Relaxed structures: KIO2F2

In KIO2F2, one I atom in 4 was replaced by Ge, Zr or Ir. All runs used one cell of 24 atoms, in which the atoms and the lattice relaxed.

KIO2F2 (Pca21), relaxed in r2SCAN (our DFT code):
{"group": "Pca2_1", "cell": {"a": 8.306, "b": 6.063, "c": 8.331}, "sites": [["F", "4a", 0.0697, 0.7289, 0.361], ["F", "4a", 0.0796, 0.8702, 0.7046], ["I", "4a", 0.0027, 0.5676, 0.7813], ["K", "4a", 0.2111, 0.0372, 0.9975], ["O", "4a", 0.0429, 0.6523, 0.9826], ["O", "4a", 0.2002, 0.3387, 0.258]]}

Ge substituting for I in KIO2F2 (Pca21), 1 in 4, spin-polarized, relaxed in r2SCAN (our DFT code):
24
Lattice="0.0759 -5.6743 0.126 -8.61 0.1125 0.1126 0.1066 0.1696 -8.4038" pbc="T T T"
K -1.771 -0.096 -8.343
K -5.86 0.247 -8.312
O -0.259 -3.329 -8.082
F -7.844 -0.745 -6.888
F -3.598 -4.681 -6.707
O -5.985 -3.445 -6.333
I 0.082 -2.52 -6.114
O -1.564 -1.855 -6.071
I -4.308 -2.932 -5.959
F -0.509 -4.322 -5.495
F -4.92 -1.16 -5.236
O -7.915 -1.945 -4.377
O -4.153 -3.616 -4.316
K -2.327 -5.557 -3.855
K -6.631 -5.129 -3.825
F -0.632 -4.018 -2.293
F -5.218 -0.815 -2.276
O -2.654 -1.771 -2.149
I -4.218 -2.525 -1.756
O -6.597 -3.633 -1.407
F -8.344 -1.348 -1.355
F -3.377 -4.296 -1.243
Ge -8.143 -3.068 -1.104
O -4.315 -2.034 -0.03

Ge substituting for I in KIO2F2 (Pca21), 1 in 4, spin-polarized, relaxed in PBEsol (our DFT code):
24
Lattice="0.0066 -5.7701 0.1039 -8.5186 0.0074 -0.0496 -0.0521 0.1374 -8.4732" pbc="T T T"
K -5.908 -5.4 -8.363
O -8.51 -3.668 -8.151
F -7.883 -0.939 -7.283
F -3.737 -4.8 -6.887
O -1.744 -2.067 -6.484
I -8.552 -2.551 -6.281
O -6.067 -3.574 -6.175
I -4.335 -3.03 -6.077
F -0.509 -4.351 -5.455
F -4.828 -1.23 -5.298
O -8.248 -1.798 -4.667
O -3.929 -3.666 -4.447
K -6.664 -5.396 -4.091
K -2.33 -0.028 -4.008
F -5.442 -0.929 -2.327
F -0.77 -4.196 -2.193
O -2.819 -1.728 -1.987
O -6.555 -3.814 -1.901
I -4.38 -2.609 -1.838
F -8.435 -1.607 -1.534
F -3.548 -4.405 -1.338
Ge -8.064 -3.302 -1.326
O -4.737 -2.279 -0.092
K -1.793 -0.167 -0.043

Zr substituting for I in KIO2F2 (Pca21), 1 in 4, spin-polarized, relaxed in r2SCAN (our DFT code):
24
Lattice="0.1359 -6.296 0.0096 -7.7784 0.1834 -0.0543 -0.0542 0.0104 -7.8297" pbc="T T T"
K -1.312 -6.235 -7.772
O -0.342 -3.415 -7.753
F -3.258 -5.635 -6.171
F -7.199 -0.642 -6.204
O -5.505 -4.282 -5.887
I -0.007 -2.816 -5.754
O -1.658 -2.134 -5.76
I -3.833 -3.714 -5.638
F -0.699 -4.643 -5.327
F -4.462 -1.95 -5.01
O -3.598 -4.236 -3.926
O -7.6 -2.3 -3.928
K -2.202 -0.23 -3.907
K -6.181 -5.993 -3.813
F -0.481 -4.965 -2.37
F -4.406 -0.956 -2.409
O -2.086 -2.32 -2.004
O -5.73 -3.513 -1.778
Zr -0.037 -3.062 -1.836
I -3.914 -2.82 -1.747
F -7.273 -0.946 -1.526
F -3.33 -4.593 -1.087
K -5.28 -6.122 -0.066
O -4.034 -2.186 -0.094

Zr substituting for I in KIO2F2 (Pca21), 1 in 4, spin-polarized, relaxed in PBEsol (our DFT code):
24
Lattice="0.0935 -6.2562 -0.0066 -7.7825 0.1297 -0.0601 -0.0603 -0.0104 -7.85" pbc="T T T"
O -0.357 -3.336 -7.702
F -3.336 -5.585 -6.262
F -7.227 -0.826 -6.266
O -5.614 -4.209 -5.972
I -0.055 -2.891 -5.779
I -3.905 -3.66 -5.715
O -1.725 -2.22 -5.668
F -0.689 -4.748 -5.353
F -4.516 -1.88 -5.082
O -3.699 -4.219 -4.005
K -6.192 -6.021 -3.869
O -7.537 -2.409 -3.94
K -2.243 -0.209 -3.885
F -4.369 -0.896 -2.406
F -0.511 -4.93 -2.326
Zr 0.022 -3.04 -1.865
O -1.998 -2.346 -1.94
I -3.891 -2.824 -1.77
O -5.785 -3.484 -1.717
F -7.273 -0.966 -1.572
F -3.343 -4.629 -1.095
K -5.357 -6.092 -0.114
O -3.994 -2.182 -0.093
K -1.532 -0.154 -0.026

Ir substituting for I in KIO2F2 (Pca21), 1 in 4, spin-polarized, relaxed in r2SCAN (VASP) (doubtful):
24
Lattice="-0.0034 -6.2613 -0.0814 -7.7821 -0.0051 -0.091 -0.0895 -0.1049 -7.7944" pbc="T T T"
F -3.403 -5.726 -6.298
F -7.296 -0.881 -6.09
O -5.642 -4.382 -5.925
O -1.752 -2.235 -5.763
I -3.952 -3.823 -5.726
I -0.078 -2.826 -5.63
F -0.692 -4.652 -5.219
F -4.594 -2.065 -5.061
O -3.645 -4.346 -4.048
K -6.26 -6.13 -3.855
O -7.635 -2.453 -3.935
K -2.127 -0.278 -3.935
F -0.666 -5.082 -2.394
F -4.224 -0.847 -2.422
O -6.142 -3.886 -2.069
O -2.054 -2.336 -1.99
I -3.84 -2.792 -1.859
Ir -0.084 -3.261 -1.842
F -7.247 -1.456 -1.393
F -3.415 -4.595 -1.154
K -5.537 -6.083 -0.215
O -4.152 -2.223 -0.2
O -0.531 -3.7 -0.126
K -1.539 -0.149 -0.123

Ir substituting for I in KIO2F2 (Pca21), 1 in 4, spin-polarized, relaxed in PBEsol (our DFT code) (doubtful):
24
Lattice="-0.0083 -6.3333 -0.0452 -7.7566 -0.0107 -0.0838 -0.085 -0.0644 -7.6058" pbc="T T T"
F -3.407 -5.789 -6.114
F -7.291 -0.937 -5.995
O -5.66 -4.426 -5.76
O -1.81 -2.273 -5.682
I -3.954 -3.858 -5.561
I -0.13 -2.905 -5.591
F -0.75 -4.757 -5.212
F -4.593 -2.099 -4.874
O -3.639 -4.396 -3.868
O -7.793 -2.478 -3.76
K -2.103 -0.28 -3.831
K -6.25 -6.223 -3.736
F -0.618 -5.028 -2.313
F -4.19 -0.864 -2.337
O -6.092 -3.826 -1.992
Ir -0.04 -3.195 -1.815
I -3.81 -2.829 -1.78
O -1.986 -2.331 -1.843
F -7.185 -1.392 -1.394
F -3.42 -4.655 -1.07
K -5.465 -6.223 -0.143
O -0.448 -3.651 -0.06
O -4.161 -2.276 -0.105
K -1.449 -0.049 -0.101

Ir substituting for I in KIO2F2 (Pca21), 1 in 4, spin-polarized, relaxed in HSE06 (our DFT code):
24
Lattice="0.0267 -6.2347 -0.0699 -7.9577 0.0329 -0.1173 -0.1134 -0.0864 -8.0796" pbc="T T T"
F -3.431 -5.589 -6.557
O -5.731 -4.32 -6.192
F -7.41 -0.886 -6.235
I -4.065 -3.746 -5.954
O -1.737 -2.196 -5.89
I -0.084 -2.796 -5.71
F -0.703 -4.618 -5.332
F -4.722 -2.004 -5.318
O -3.78 -4.272 -4.285
O -7.789 -2.417 -4.074
K -2.246 -0.206 -4.053
K -6.353 -6.008 -3.933
F -4.339 -0.914 -2.553
F -0.634 -5.039 -2.459
O -6.322 -3.785 -2.129
O -2.134 -2.347 -2.116
Ir -0.084 -3.239 -1.883
I -3.892 -2.802 -1.93
F -7.442 -1.401 -1.489
F -3.47 -4.606 -1.234
O -4.164 -2.214 -0.283
K -5.618 -6.09 -0.197
O -0.563 -3.612 -0.225
K -1.599 -0.181 -0.148
